Crystal record: CdSnCl6 (P312)

This crystal was built from MgSnF6 (P312) by replacing F by Cl, then replacing Mg by Cd.

PBEsol: plane-wave DFT (VASP), gave the structure
HSE06: hybrid DFT (VASP), at the PBEsol geometry
MACE-MPA-0: machine-learned potential, relaxed for itself
r2SCAN: meta-GGA DFT (GPAW), relaxed for itself

Computing times, on virtual CPUs of a shared Intel Xeon server
Method | k-points | One run
PBEsol (VASP) | 5×5×4 | not given
r2SCAN (GPAW) | 5×5×4 | 3.8 min on 4 CPUs
mTASK (VASP) | 5×5×4 | not given
HSE06 (VASP) | 3×3×3 | not given
N12-SX (VASP) | 3×3×3 | not given
MACE-MPA-0 | n/a | under 1 s on 1 CPU
One run is the wall time to compute the 8-atom cell from scratch, at fixed geometry with those k-points, plus any analysis of its bands, orbitals and charges, which differs between methods.

data_CdSnCl6
_symmetry_space_group_name_H-M 'P312'
_symmetry_Int_Tables_number 149
_cell_length_a 6.222
_cell_length_b 6.222
_cell_length_c 5.783
_cell_angle_alpha 90
_cell_angle_beta 90
_cell_angle_gamma 120
loop_
_atom_site_label
_atom_site_fract_x
_atom_site_fract_y
_atom_site_fract_z
Cl1 0 0.3486 0.2592
Cd1 0 0 0
Sn1 0.3333 0.6667 0.5

Cd has 6 Cl at 2.64 Å; Sn has 6 Cl at 2.46 Å.

At 0 K, PBEsol finds no imaginary vibration at the zone centre.

Property | Method and value
Band gap (eV) | PBEsol gives 1.47, HSE06 gives 2.83, r2SCAN gives 2.05
Formation energy (eV/atom) | PBEsol gives −0.979, MACE-MPA-0 gives −1.046, r2SCAN gives −1.172
Volume per atom (Å³) | PBEsol gives 24.24, MACE-MPA-0 gives 26.17, r2SCAN gives 24.62
Mean static permittivity | PBEsol gives 11.9
Bulk modulus (GPa) | PBEsol gives 33, MACE-MPA-0 gives 21, r2SCAN gives 36
Harmonic-mean electron mass (m_e) | PBEsol gives 0.287, r2SCAN gives 0.334
Harmonic-mean hole mass (m_e) | r2SCAN gives 1.34
Long-wavelength refractive index | PBEsol gives 2.06
Shear modulus (GPa) | PBEsol gives 14, MACE-MPA-0 gives 9, r2SCAN gives 16

In PBEsol the gap is indirect; the valence edge is mainly Cl p; the conduction edge is mainly Sn s and Cl p.